Relaxed structures: BeSe

In BeSe, every Be atom was replaced by Fe, Zn or Cd. Each began in the structure of BeSe, and the atoms and the lattice relaxed within its symmetry.

BeSe (P63/mmc), unstable to distortion according to a learned potential, relaxed in PBEsol (GPAW):
{"group": "P6_3/mmc", "cell": {"a": 3.489, "c": 5.51}, "sites": [["Be", "2a", 0, 0, 0], ["Se", "2c", "1/3", "2/3", 0.25]]}

BeSe (P63/mmc), unstable to distortion according to a learned potential, relaxed in WC (ABINIT):
{"group": "P6_3/mmc", "cell": {"a": 3.49, "c": 5.509}, "sites": [["Be", "2a", 0, 0, 0], ["Se", "2c", "1/3", "2/3", 0.25]]}

FeSe (P63/mmc), spin-polarized, relaxed in PBEsol (GPAW):
{"group": "P6_3/mmc", "cell": {"a": 3.756, "c": 4.921}, "sites": [["Fe", "2a", 0, 0, 0], ["Se", "2c", "1/3", "2/3", 0.25]]}

FeSe (P63/mmc), spin-polarized, relaxed in r2SCAN (VASP) (doubtful):
{"group": "P6_3/mmc", "cell": {"a": 3.838, "c": 5.715}, "sites": [["Fe", "2a", 0, 0, 0], ["Se", "2c", "1/3", "2/3", 0.25]]}

ZnSe (P63/mmc), unstable to distortion according to a learned potential, relaxed in PBEsol (GPAW):
{"group": "P6_3/mmc", "cell": {"a": 3.75, "c": 6.068}, "sites": [["Se", "2c", "1/3", "2/3", 0.25], ["Zn", "2a", 0, 0, 0]]}

CdSe (P63/mmc), relaxed in PBEsol (GPAW):
{"group": "P6_3/mmc", "cell": {"a": 3.983, "c": 6.561}, "sites": [["Cd", "2a", 0, 0, 0], ["Se", "2c", "1/3", "2/3", 0.25]]}

CdSe (P63/mmc), relaxed in WC (ABINIT):
{"group": "P6_3/mmc", "cell": {"a": 3.991, "c": 6.582}, "sites": [["Cd", "2a", 0, 0, 0], ["Se", "2c", "1/3", "2/3", 0.25]]}
